Relaxed structures: TiNbGe4

One point defect at a time was put into TiNbGe4: Ge vacancy (14-fold site); Nb vacancy; O interstitial. The perfect cell has 36 atoms. Its lattice was held, and the atoms relaxed.

TiNbGe4 (F222), relaxed in r2SCAN:
{"group": "F222", "cell": {"a": 5.025, "b": 8.684, "c": 8.812}, "sites": [["Ge", "8f", 0, 0.1646, 0], ["Ge", "8i", 0.25, 0.0905, 0.25], ["Nb", "4b", 0, 0, 0.5], ["Ti", "4d", 0.25, 0.25, 0.75]]}

A neutral Ge vacancy (14-fold site) in TiNbGe4 (F222), 36-atom cell, relaxed in r2SCAN:
35
Lattice="0 8.684 0 7.5374 0 4.4062 7.5374 0 -4.4062" pbc="T T T"
Nb 7.54 4.348 -4.387
Ge 7.577 7.258 -4.381
Ge 7.652 1.384 -4.264
Ti 6.235 2.211 -2.2
Ge 8.794 3.455 -2.203
Ge 6.273 5.12 -2.198
Ti 8.794 6.402 -2.203
Ge 6.469 8.079 -2.22
Ge 11.118 8.079 -2.186
Nb 2.532 0.002 -0.073
Ge 9.935 1.384 -0.142
Ge 5.025 1.405 0
Ge 2.495 2.836 0.028
Ge 7.555 2.836 -0.028
Ge 12.562 2.861 0
Nb 5.025 4.317 0
Nb 10.048 4.348 -0.019
Ge 2.533 5.778 -0.007
Ge 7.516 5.778 0.007
Ge 12.562 5.804 0
Ge 5.025 7.281 0
Ge 10.01 7.258 -0.026
Nb 12.562 8.642 0
Nb 7.518 0.002 0.073
Ge 11.28 0.783 2.136
Ti 3.815 2.211 2.2
Ti 8.794 2.159 2.203
Ge 6.3 3.56 2.211
Ge 11.287 3.56 2.195
Ge 3.777 5.12 2.198
Ge 8.794 5.107 2.203
Ti 6.275 6.548 2.209
Ti 11.312 6.548 2.197
Ge 8.794 7.952 2.203
Ge 6.307 0.783 2.27

A neutral Ge vacancy (14-fold site) in TiNbGe4 (F222), 36-atom cell, relaxed in PBEsol:
35
Lattice="0 8.5743 0 7.4807 0 4.4036 7.4807 0 -4.4036" pbc="T T T"
Nb 7.484 4.29 -4.384
Ge 7.597 1.371 -4.254
Ti 6.188 2.184 -2.196
Ge 8.727 3.399 -2.202
Ge 6.23 5.051 -2.197
Ti 8.727 6.332 -2.202
Ge 6.416 7.98 -2.218
Ge 11.039 7.98 -2.185
Ge 9.858 1.371 -0.15
Nb 2.51 0.003 -0.064
Ge 4.987 1.393 0
Ge 2.485 2.808 0.019
Ge 7.489 2.808 -0.019
Ge 12.468 2.814 0
Nb 4.987 4.266 0
Nb 9.971 4.29 -0.02
Ge 2.511 5.713 -0.006
Ge 7.464 5.713 0.006
Ge 12.468 5.731 0
Ge 0.033 7.155 0.02
Ge 4.987 7.18 0
Ge 9.941 7.155 -0.02
Nb 12.468 8.536 0
Nb 7.465 0.003 0.064
Ge 11.195 0.762 2.138
Ti 8.727 2.138 2.202
Ti 3.786 2.184 2.196
Ge 6.248 3.532 2.212
Ge 11.207 3.532 2.191
Ge 8.727 5.031 2.202
Ge 3.744 5.051 2.197
Ti 6.228 6.457 2.207
Ti 11.227 6.457 2.196
Ge 8.727 7.859 2.202
Ge 6.26 0.762 2.266

A neutral Nb vacancy in TiNbGe4 (F222), 36-atom cell, relaxed in r2SCAN:
{"group": "C222", "cell": {"a": 8.812, "b": 15.075, "c": 8.684}, "sites": [["Ge", "4i", 0, 0, 0.1629], ["Ge", "4j", 0, 0.5, 0.3366], ["Ge", "4k", 0.25, 0.25, 0.5846], ["Ge", "4k", 0.25, 0.25, 0.9091], ["Ge", "8l", 0.0002, 0.1648, 0.6661], ["Ge", "8l", 0.0007, 0.3331, 0.17], ["Ge", "8l", 0.2399, 0.0761, 0.4233], ["Ge", "8l", 0.2497, 0.0839, 0.0895], ["Nb", "2b", 0, 0.5, 0], ["Nb", "4g", 0, 0.1677, 0], ["Nb", "4h", 0, 0.3342, 0.5], ["Ti", "4k", 0.25, 0.25, 0.2522], ["Ti", "8l", 0.2483, 0.416, 0.7529]]}

A neutral Nb vacancy in TiNbGe4 (F222), 36-atom cell, relaxed in PBEsol:
{"group": "C222", "cell": {"a": 8.807, "b": 14.961, "c": 8.574}, "sites": [["Ge", "4i", 0, 0, 0.1661], ["Ge", "4j", 0, 0.5, 0.336], ["Ge", "4k", 0.25, 0.25, 0.5838], ["Ge", "4k", 0.25, 0.25, 0.9109], ["Ge", "8l", 0.0007, 0.1653, 0.6667], ["Ge", "8l", 0.0007, 0.3332, 0.17], ["Ge", "8l", 0.2398, 0.0766, 0.4234], ["Ge", "8l", 0.2493, 0.0837, 0.0887], ["Nb", "2b", 0, 0.5, 0], ["Nb", "4g", 0, 0.1678, 0], ["Nb", "4h", 0, 0.3341, 0.5], ["Ti", "4k", 0.25, 0.25, 0.2527], ["Ti", "8l", 0.2482, 0.4159, 0.753]]}

A neutral O interstitial in TiNbGe4 (F222), 36-atom cell, relaxed in r2SCAN:
37
Lattice="0 8.684 0 7.5374 0 4.4062 7.5374 0 -4.4062" pbc="T T T"
Ge 7.586 7.428 -4.377
Ge 3.781 0.788 -2.21
Ge 8.808 0.774 -2.195
Ti 6.297 2.196 -2.221
Ge 3.787 3.56 -2.187
Ge 8.836 3.566 -2.186
Ge 6.26 5.097 -2.234
Ti 3.763 6.529 -2.175
Ti 8.774 6.498 -2.241
Ge 6.278 7.883 -2.19
Ge 11.286 7.889 -2.197
Nb 12.582 0.002 -0.002
Ge 0.038 1.389 0.007
Ge 5.053 1.416 -0.015
Ge 10.056 1.427 0.011
Ge 12.553 2.838 0.015
Ge 2.572 2.878 -0.004
Ge 7.573 2.905 -0.033
Nb 0.09 4.171 0.016
Nb 5.06 4.313 0.015
Nb 10.092 4.333 -0.012
Ge 2.476 5.747 -0.027
Ge 7.519 5.738 -0.034
Ge 12.247 5.95 0.014
Ge 5.014 7.219 -0.009
Ge 9.951 7.304 -0.02
Nb 2.534 8.681 -0.005
Nb 7.551 8.654 0
Ge 3.703 5.124 2.129
Ti 6.34 6.656 2.127
Ge 6.3 0.764 2.194
Ti 3.795 2.156 2.214
Ti 8.801 2.184 2.207
Ge 6.278 3.336 2.163
Ge 8.818 5.107 2.159
Ge 8.825 7.855 2.215
O 6.193 5.338 3.569

A neutral O interstitial in TiNbGe4 (F222), 36-atom cell, relaxed in PBEsol:
37
Lattice="0 8.5743 0 7.4807 0 4.4036 7.4807 0 -4.4036" pbc="T T T"
Ge 6.207 5.03 -2.255
Ge 3.759 0.767 -2.202
Ge 8.744 0.757 -2.193
Ti 6.25 2.167 -2.217
Ge 3.748 3.539 -2.186
Ge 8.76 3.534 -2.181
Ti 8.718 6.424 -2.232
Ti 3.741 6.459 -2.167
Ge 6.248 7.817 -2.183
Ge 11.208 7.804 -2.193
Ge 0.037 1.386 0.007
Ge 5.018 1.417 -0.009
Ge 9.982 1.423 0.014
Ge 2.55 2.836 0.001
Ge 12.448 2.78 0.031
Ge 7.514 2.868 -0.034
Nb 0.131 4.195 0.016
Nb 5.024 4.266 -0.001
Nb 10.007 4.288 -0.013
Ge 2.485 5.685 -0.031
Ge 7.463 5.676 -0.042
Ge 12.159 5.868 0.022
Ge 4.992 7.132 -0.002
Ge 0.045 7.244 0.027
Ge 9.879 7.203 -0.011
Nb 2.513 8.569 0.004
Nb 7.496 8.563 0.007
Nb 12.492 8.553 0.006
Ge 3.669 5.038 2.124
Ti 6.294 6.552 2.14
Ge 6.251 0.727 2.208
Ti 3.776 2.134 2.219
Ti 8.729 2.172 2.207
Ge 6.217 3.322 2.169
Ge 8.747 5.053 2.15
Ge 8.759 7.81 2.219
O 6.064 5.12 3.469
